Computed properties of Rh4Zn3Sn (I4/mmm)

Rh4Zn3Sn was modelled from Rh4Zn3Sb (I4/mmm) by replacing Sb by Sn.

How was it computed?
r2SCAN: meta-GGA DFT (our DFT code), gave the structure
PBEsol: plane-wave DFT (our DFT code), relaxed for itself
PET-MAD-S 1.6: machine-learned potential, relaxed for itself

Computing times, on virtual CPUs of a shared AMD EPYC server
Method | k-points | One run
r2SCAN (our DFT code) | 8×8×8 | 62 s on 1 CPU
r2SCAN (VASP) | 8×8×8 | not given
PBEsol (our DFT code) | 8×8×8 | 49 s on 1 CPU
MS-B86bl (VASP) | 8×8×8 | not given
r2SCAN+SOC (our DFT code) | 8×8×8 | 68 s on 2 CPUs
HSE06 (our DFT code) | 7×7×7 | 75 s on 6 CPUs
PET-MAD-S 1.6 | n/a | under 1 s on 1 CPU
One run is the wall time to compute the 8-atom cell from scratch, at fixed geometry with those k-points, plus any analysis of its bands, orbitals and charges, which differs between methods.

The density of states is a broadened average over interpolated bands, and can be 20% or more from the value at the Fermi level itself.

Where are the atoms?
The crystal is tetragonal (I4/mmm). Its primitive cell in JSON:
{"lattice_angstrom": [[-4.3117, 0.0, 0.0], [0.0, 4.3117, 0.0], [2.1558, -2.1558, -6.0602]], "species": ["Zn", "Zn", "Zn", "Rh", "Rh", "Rh", "Rh", "Sn"], "fractional": [[0.0, 0.0, 0.0], [0.7542, 0.7542, 0.5084], [0.2458, 0.2458, 0.4916], [0.8721, 0.3721, 0.7442], [0.1279, 0.6279, 0.2558], [0.3721, 0.8721, 0.7442], [0.6279, 0.1279, 0.2558], [0.5, 0.5, 0.0]]}

What does the calculation predict?
Formation energy (eV/atom): r2SCAN gives −0.526, PBEsol gives −0.484, PET-MAD-S 1.6 gives −0.533
Volume per atom (Å³): r2SCAN gives 14.08, PBEsol gives 13.91, PET-MAD-S 1.6 gives 14.10
Bulk modulus (GPa): PBEsol gives 199, PET-MAD-S 1.6 gives 173
Density of states at E_F (states/eV per atom): r2SCAN gives 0.30, PBEsol gives 0.31
Shear modulus (GPa): PBEsol gives 86, PET-MAD-S 1.6 gives 82

It has no band gap in r2SCAN, and the states at the Fermi level are mainly Rh d. It has none in HSE06 either.

What is known of its stability?
At 0 K, PBEsol finds no imaginary vibration at the zone centre.